Relaxed structures: Mg2ZnSe2Te

Shear strain was applied to Mg2ZnSe2Te between [100] and [001]. The strain is the decrease of the right angle between them, in hundredths of a radian. Indices refer to the conventional cell of the ordered crystal (I-4m2). Only the atoms relaxed in the strained cells.

Mg2ZnSe2Te (I-4m2), relaxed in HSE06 (VASP):
{"group": "I-4m2", "cell": {"a": 4.255, "c": 18.162}, "sites": [["Mg", "4e", 0, 0, 0.3457], ["Se", "4f", 0, 0.5, 0.0736], ["Te", "2d", 0, 0.5, 0.75], ["Zn", "2a", 0, 0, 0]]}

Mg2ZnSe2Te (I-4m2), relaxed in LDA+U (VASP):
{"group": "I-4m2", "cell": {"a": 4.177, "c": 17.915}, "sites": [["Mg", "4e", 0, 0, 0.3469], ["Se", "4f", 0, 0.5, 0.071], ["Te", "2d", 0, 0.5, 0.75], ["Zn", "2a", 0, 0, 0]]}

Mg2ZnSe2Te (I-4m2), +1.12% shear strain between [100] and [001], relaxed in HSE06 (VASP):
{"group": "Cm", "cell": {"a": 18.608, "b": 4.255, "c": 4.255, "beta": 102.58}, "sites": [["Mg", "2a", 0.1543, 0.5, 0.6544], ["Mg", "2a", 0.3457, 0, 0.3497], ["Se", "2a", 0.0736, 0, 0.5713], ["Se", "2a", 0.4264, 0, 0.9274], ["Te", "2a", 0.25, 0.5, 0.2468], ["Zn", "2a", 0.5, 0.5, 0.0003]]}

Mg2ZnSe2Te (I-4m2), +1.12% shear strain between [100] and [001], relaxed in PBEsol (GPAW):
{"group": "Cm", "cell": {"a": 18.54, "b": 4.229, "c": 4.229, "beta": 102.54}, "sites": [["Mg", "2a", 0.1537, 0.5, 0.6531], ["Mg", "2a", 0.3463, 0, 0.3513], ["Se", "2a", 0.0722, 0, 0.5699], ["Se", "2a", 0.4278, 0, 0.9294], ["Te", "2a", 0.25, 0.5, 0.2459], ["Zn", "2a", 0.5, 0.5, 0.0004]]}

Mg2ZnSe2Te (I-4m2), +1.12% shear strain between [100] and [001], relaxed in r2SCAN (VASP):
{"group": "Cm", "cell": {"a": 18.545, "b": 4.252, "c": 4.252, "beta": 102.61}, "sites": [["Mg", "2a", 0.1539, 0.5, 0.6538], ["Mg", "2a", 0.3461, 0, 0.3505], ["Se", "2a", 0.0731, 0, 0.571], ["Se", "2a", 0.4269, 0, 0.9281], ["Te", "2a", 0.25, 0.5, 0.2465], ["Zn", "2a", 0, 0, 0.0002]]}

Mg2ZnSe2Te (I-4m2), +2.25% shear strain between [100] and [001], relaxed in HSE06 (VASP):
{"group": "Cm", "cell": {"a": 18.562, "b": 4.255, "c": 4.256, "beta": 101.96}, "sites": [["Mg", "2a", 0.1543, 0.5, 0.6544], ["Mg", "2a", 0.3456, 0, 0.3538], ["Se", "2a", 0.0736, 0, 0.5692], ["Se", "2a", 0.4264, 0, 0.9283], ["Te", "2a", 0.2501, 0.5, 0.2436], ["Zn", "2a", 0.5, 0.5, 0.0006]]}

Mg2ZnSe2Te (I-4m2), +2.25% shear strain between [100] and [001], relaxed in PBEsol (GPAW):
{"group": "Cm", "cell": {"a": 18.495, "b": 4.229, "c": 4.229, "beta": 101.93}, "sites": [["Mg", "2a", 0.1537, 0.5, 0.6525], ["Mg", "2a", 0.3463, 0, 0.3563], ["Se", "2a", 0.0722, 0, 0.5675], ["Se", "2a", 0.4278, 0, 0.9311], ["Te", "2a", 0.2501, 0.5, 0.2418], ["Zn", "2a", 0.5, 0.5, 0.0008]]}

Mg2ZnSe2Te (I-4m2), +2.25% shear strain between [100] and [001], relaxed in r2SCAN (VASP):
{"group": "Cm", "cell": {"a": 18.499, "b": 4.252, "c": 4.252, "beta": 101.99}, "sites": [["Mg", "2a", 0.1539, 0.5, 0.6538], ["Mg", "2a", 0.3461, 0, 0.3546], ["Se", "2a", 0.0731, 0, 0.5687], ["Se", "2a", 0.427, 0, 0.9291], ["Te", "2a", 0.25, 0.5, 0.2433], ["Zn", "2a", 0, 0, 0.0005]]}

Mg2ZnSe2Te (I-4m2), +3.38% shear strain between [100] and [001], relaxed in HSE06 (VASP):
{"group": "Cm", "cell": {"a": 18.516, "b": 4.255, "c": 4.256, "beta": 101.34}, "sites": [["Mg", "2a", 0.1543, 0.5, 0.6544], ["Mg", "2a", 0.3456, 0, 0.3578], ["Se", "2a", 0.0736, 0, 0.5672], ["Se", "2a", 0.4264, 0, 0.9292], ["Te", "2a", 0.2501, 0.5, 0.2403], ["Zn", "2a", 0.5, 0.5, 0.0011]]}

Mg2ZnSe2Te (I-4m2), +3.38% shear strain between [100] and [001], relaxed in PBEsol (GPAW):
{"group": "Cm", "cell": {"a": 18.449, "b": 4.229, "c": 4.23, "beta": 101.31}, "sites": [["Mg", "2a", 0.1537, 0.5, 0.6521], ["Mg", "2a", 0.3462, 0, 0.361], ["Se", "2a", 0.0722, 0, 0.5652], ["Se", "2a", 0.4278, 0, 0.9325], ["Te", "2a", 0.2502, 0.5, 0.2379], ["Zn", "2a", 0.5, 0.5, 0.0012]]}

Mg2ZnSe2Te (I-4m2), +3.38% shear strain between [100] and [001], relaxed in r2SCAN (VASP):
{"group": "Cm", "cell": {"a": 18.454, "b": 4.252, "c": 4.252, "beta": 101.38}, "sites": [["Mg", "2a", 0.1538, 0.5, 0.6537], ["Mg", "2a", 0.346, 0, 0.3589], ["Se", "2a", 0.0731, 0, 0.5665], ["Se", "2a", 0.427, 0, 0.9303], ["Te", "2a", 0.2501, 0.5, 0.2398], ["Zn", "2a", 0, 0, 0.0008]]}

Mg2ZnSe2Te (I-4m2), +3.38% shear strain between [100] and [001], relaxed in LDA+U (VASP):
{"group": "Cm", "cell": {"a": 18.262, "b": 4.177, "c": 4.178, "beta": 101.28}, "sites": [["Mg", "2a", 0.1531, 0.5, 0.6508], ["Mg", "2a", 0.3468, 0, 0.363], ["Se", "2a", 0.0711, 0, 0.5638], ["Se", "2a", 0.4289, 0, 0.9346], ["Te", "2a", 0.2502, 0.5, 0.2371], ["Zn", "2a", 0.5, 0.5, 0.0007]]}
